Relaxed structures: MoSiC2

Biaxial strain was applied to MoSiC2 in the (10-10) plane. Positive strain is tensile. Indices refer to the conventional cell of the ordered crystal (P3m1). The atoms and the rest of the lattice relaxed, so that the only stress is the imposed one.

MoSiC2 (P3m1), relaxed in r2SCAN+SOC:
{"group": "P3m1", "cell": {"a": 3.111, "c": 5.544}, "sites": [["C", "1b", "1/3", "2/3", 0.8454], ["C", "1c", "2/3", "1/3", 0.395], ["Mo", "1c", "2/3", "1/3", 0.0129], ["Si", "1b", "1/3", "2/3", 0.4967]]}

MoSiC2 (P3m1), +1% biaxial strain in the (10-10) plane, relaxed in r2SCAN:
{"group": "Cm", "cell": {"a": 5.353, "b": 3.143, "c": 5.599, "beta": 90.03}, "sites": [["C", "2a", 0.1682, 0.5, 0.8457], ["C", "2a", 0.3325, 0, 0.3944], ["Mo", "2a", 0.3318, 0, 0.0131], ["Si", "2a", 0.1675, 0.5, 0.4968]]}

MoSiC2 (P3m1), +1% biaxial strain in the (10-10) plane, relaxed in PBEsol:
{"group": "Cm", "cell": {"a": 5.32, "b": 3.125, "c": 5.594, "beta": 90.04}, "sites": [["C", "2a", 0.1681, 0.5, 0.8455], ["C", "2a", 0.3325, 0, 0.3923], ["Mo", "2a", 0.3316, 0, 0.0154], ["Si", "2a", 0.1677, 0.5, 0.4968]]}

MoSiC2 (P3m1), +1% biaxial strain in the (10-10) plane, relaxed in r2SCAN+SOC:
{"group": "Cm", "cell": {"a": 5.352, "b": 3.142, "c": 5.599, "beta": 90.03}, "sites": [["C", "2a", 0.1684, 0.5, 0.8456], ["C", "2a", 0.3324, 0, 0.3944], ["Mo", "2a", 0.3318, 0, 0.0131], ["Si", "2a", 0.1674, 0.5, 0.4968]]}

MoSiC2 (P3m1), +2% biaxial strain in the (10-10) plane, relaxed in r2SCAN:
{"group": "Cm", "cell": {"a": 5.32, "b": 3.174, "c": 5.654, "beta": 90.05}, "sites": [["C", "2a", 0.1697, 0.5, 0.846], ["C", "2a", 0.3318, 0, 0.394], ["Mo", "2a", 0.3303, 0, 0.0132], ["Si", "2a", 0.1683, 0.5, 0.4967]]}

MoSiC2 (P3m1), +2% biaxial strain in the (10-10) plane, relaxed in PBEsol:
{"group": "Cm", "cell": {"a": 5.285, "b": 3.156, "c": 5.65, "beta": 90.03}, "sites": [["C", "2a", 0.1682, 0.5, 0.6083], ["C", "2a", 0.3305, 0, 0.1542], ["Mo", "2a", 0.1699, 0.5, 0.9844], ["Si", "2a", 0.3313, 0, 0.5032]]}

MoSiC2 (P3m1), +2% biaxial strain in the (10-10) plane, relaxed in r2SCAN+SOC:
{"group": "Cm", "cell": {"a": 5.319, "b": 3.173, "c": 5.655, "beta": 90.04}, "sites": [["C", "2a", 0.1699, 0.5, 0.846], ["C", "2a", 0.3316, 0, 0.394], ["Mo", "2a", 0.3304, 0, 0.0132], ["Si", "2a", 0.1681, 0.5, 0.4968]]}

MoSiC2 (P3m1), +3% biaxial strain in the (10-10) plane, relaxed in r2SCAN:
{"group": "Cm", "cell": {"a": 5.288, "b": 3.205, "c": 5.709, "beta": 90.09}, "sites": [["C", "2a", 0.1712, 0.5, 0.8466], ["C", "2a", 0.331, 0, 0.3936], ["Mo", "2a", 0.3288, 0, 0.0133], ["Si", "2a", 0.1689, 0.5, 0.4965]]}

MoSiC2 (P3m1), +3% biaxial strain in the (10-10) plane, relaxed in PBEsol:
{"group": "Cm", "cell": {"a": 5.253, "b": 3.187, "c": 5.705, "beta": 90.01}, "sites": [["C", "2a", 0.1708, 0.5, 0.1536], ["C", "2a", 0.3311, 0, 0.6088], ["Mo", "2a", 0.3286, 0, 0.9842], ["Si", "2a", 0.1695, 0.5, 0.5033]]}

MoSiC2 (P3m1), +3% biaxial strain in the (10-10) plane, relaxed in r2SCAN+SOC:
{"group": "Cm", "cell": {"a": 5.289, "b": 3.204, "c": 5.71, "beta": 90.06}, "sites": [["C", "2a", 0.169, 0.5, 0.6063], ["C", "2a", 0.3287, 0, 0.1535], ["Mo", "2a", 0.1711, 0.5, 0.9868], ["Si", "2a", 0.3312, 0, 0.5035]]}

MoSiC2 (P3m1), +3% biaxial strain in the (10-10) plane, other dimensions held, relaxed in r2SCAN:
{"group": "Cm", "cell": {"a": 5.389, "b": 3.205, "c": 5.709, "beta": 90.0}, "sites": [["C", "2a", 0.1693, 0.5, 0.8479], ["C", "2a", 0.3321, 0, 0.3935], ["Mo", "2a", 0.3308, 0, 0.0121], ["Si", "2a", 0.1678, 0.5, 0.4965]]}

MoSiC2 (P3m1), +3% biaxial strain in the (10-10) plane, other dimensions held, relaxed in PBEsol:
{"group": "Cm", "cell": {"a": 5.359, "b": 3.187, "c": 5.705, "beta": 90.0}, "sites": [["C", "2a", 0.1691, 0.5, 0.8478], ["C", "2a", 0.3321, 0, 0.3912], ["Mo", "2a", 0.3306, 0, 0.0146], ["Si", "2a", 0.1682, 0.5, 0.4964]]}

MoSiC2 (P3m1), +3% biaxial strain in the (10-10) plane, other dimensions held, relaxed in r2SCAN+SOC:
{"group": "Cm", "cell": {"a": 5.389, "b": 3.204, "c": 5.71, "beta": 90.0}, "sites": [["C", "2a", 0.168, 0.5, 0.6065], ["C", "2a", 0.3305, 0, 0.1522], ["Mo", "2a", 0.1692, 0.5, 0.9878], ["Si", "2a", 0.3322, 0, 0.5035]]}
